Computed properties of FeVN2 (R-3m)

This crystal was built from MnVN2 (R-3m; itself made from CrN by substitution) by replacing Mn by Fe.

Method
VASP relaxed the cell in PBE, with PBE PAW potentials (N, V_sv, Fe), a 520 eV cutoff, Gaussian smearing of 0.1 eV. A copy was also relaxed with the machine-learned potential MACE-MPA-0.

Computing times, on virtual CPUs of a shared server
Method | k-points | One run
PBE (VASP) | 14×14×14 | 87 s on 1 CPU
r2SCAN (VASP) | 14×14×14 | 5.5 min on 2 CPUs
MACE-MPA-0 | n/a | under 1 s on 1 CPU
One run is the wall time to compute the 4-atom cell from scratch, at fixed geometry with those k-points, plus any analysis of its bands, orbitals and charges, which differs between methods.

A machine-learned potential finds that this structure, once disturbed, distorts and gains at least 28 meV per atom. The density of states is a broadened average over interpolated bands, and can be 20% or more from the value at the Fermi level itself. The properties listed below are for a state with no moment on Fe. The Fermi velocity is from interpolated bands, which at times puts it 10 to 20% too low.

Structure
data_FeVN2
_symmetry_space_group_name_H-M 'R-3m'
_symmetry_Int_Tables_number 166
_cell_length_a 2.952
_cell_length_b 2.952
_cell_length_c 13.221
_cell_angle_alpha 90
_cell_angle_beta 90
_cell_angle_gamma 120
loop_
_atom_site_label
_atom_site_fract_x
_atom_site_fract_y
_atom_site_fract_z
N1 0 0 0.2469
V1 0 0 0
Fe1 0 0 0.5

Properties
Property | Method and value
Formation energy (eV/atom) | PBE gives −0.358, MACE-MPA-0 gives −0.414
Volume per atom (Å³) | PBE gives 8.31, MACE-MPA-0 gives 8.44
Bulk modulus (GPa) | MACE-MPA-0 gives 269
Density of states at E_F (states/eV per atom) | PBE gives 0.86
Mean Fermi velocity (10⁵ m/s) | PBE gives 2.5

It has no band gap in PBE, and the states at the Fermi level are mainly V d and Fe d.

Stability
At 0 K, MACE-MPA-0 finds it unstable, with imaginary vibration at the zone centre (down to 121i cm⁻¹).